BaMgHfTiO6 (F-43m)

BaMgHfTiO6 was derived from Ba2HfTiO6 (I4mm; itself made from BaTiO3 by substitution) by replacing 50% of the Ba by Sr in an ordered pattern, then replacing Sr by Mg.

We optimised the atoms and lattice with plane-wave PBEsol in VASP, keeping the symmetry.

Computing times, on virtual CPUs of a shared server
Method | k-points | One run
PBEsol (VASP) | 6×6×6 | 72 s on 1 CPU
One run is the wall time to compute the 10-atom cell from scratch, at fixed geometry with those k-points, plus any analysis of its bands, orbitals and charges, which differs between methods.

A machine-learned potential finds that this structure, once disturbed, distorts and gains at least 194 meV per atom.

data_BaMgHfTiO6
_symmetry_space_group_name_H-M 'F-43m'
_symmetry_Int_Tables_number 216
_cell_length_a 7.996
_cell_length_b 7.996
_cell_length_c 7.996
_cell_angle_alpha 90
_cell_angle_beta 90
_cell_angle_gamma 90
loop_
_atom_site_label
_atom_site_fract_x
_atom_site_fract_y
_atom_site_fract_z
O1 0 0 0.2563
Ti1 0 0 0.5
Mg1 0.25 0.25 0.75
Ba1 0.25 0.25 0.25
Hf1 0 0 0

Hf has 6 O at 2.05 Å; Ti has 6 O at 1.95 Å.

At 0 K, PBEsol finds it unstable, with imaginary vibration at the zone centre (down to 245i cm⁻¹).

Property | PBEsol
Band gap (eV) | 1.52
Formation energy (eV/atom) | −2.992
Volume per atom (Å³) | 12.78
Harmonic-mean electron mass (m_e) | 0.341
Mean electronic permittivity | 5.59
Highest TO phonon at Γ (cm⁻¹) | 849

In PBEsol the gap is direct; the valence edge is mainly O p; the conduction edge is mainly Mg s.